Orthorhombic LiScHf2O6 from first principles

LiScHf2O6 was derived from LiInSn2O6 (Pmm2; itself made from PbTiO3 by substitution) by replacing Sn by Hf, then replacing In by Sc.

How was it computed?
PBEsol: plane-wave DFT (VASP), gave the structure
MACE-MPA-0: machine-learned potential, relaxed for itself
LAK: meta-GGA DFT (VASP), at the PBEsol geometry

Computing times, on virtual CPUs of a shared server
Method | k-points | One run
PBEsol (VASP) | 8×4×6 | 3.6 min on 1 CPU
LAK (VASP) | 8×4×6 | 7 min on 2 CPUs
MACE-MPA-0 | n/a | under 1 s on 1 CPU
One run is the wall time to compute the 10-atom cell from scratch, at fixed geometry with those k-points, plus any analysis of its bands, orbitals and charges, which differs between methods.

A machine-learned potential finds that this structure, once disturbed, distorts and gains at least 96 meV per atom.

What does the calculation predict?
Method | Band gap (eV) | Formation energy (eV/atom) | Volume per atom (Å³) | Harmonic-mean electron mass (m_e)
PBEsol | 3.36 | −3.196 | 13.53 | 0.735
MACE-MPA-0 | n/a | −3.268 | 14.20 | n/a
LAK | 3.79 | n/a | n/a | n/a

In PBEsol the gap is indirect; the valence edge is mainly O p.

What is known of its stability?
At 0 K, MACE-MPA-0 finds it unstable, with imaginary vibration at the zone centre (down to 156i cm⁻¹).

Where are the atoms?
data_LiScHf2O6
_symmetry_space_group_name_H-M 'Pmm2'
_symmetry_Int_Tables_number 25
_cell_length_a 3.502
_cell_length_b 7.865
_cell_length_c 4.911
_cell_angle_alpha 90
_cell_angle_beta 90
_cell_angle_gamma 90
loop_
_atom_site_label
_atom_site_fract_x
_atom_site_fract_y
_atom_site_fract_z
Li1 0 0.5 0.6434
O1 0.5 0 0.5749
O2 0 0.2468 0.6063
O3 0.5 0.1647 0.041
O4 0.5 0.5 0.4334
Sc1 0 0 0.8488
Hf1 0.5 0.2411 0.4122

Li has 4 O at 2.00 to 2.03 Å; Hf has 5 O at 1.92 to 2.06 Å; Sc has 8 O at 2.21 to 2.37 Å.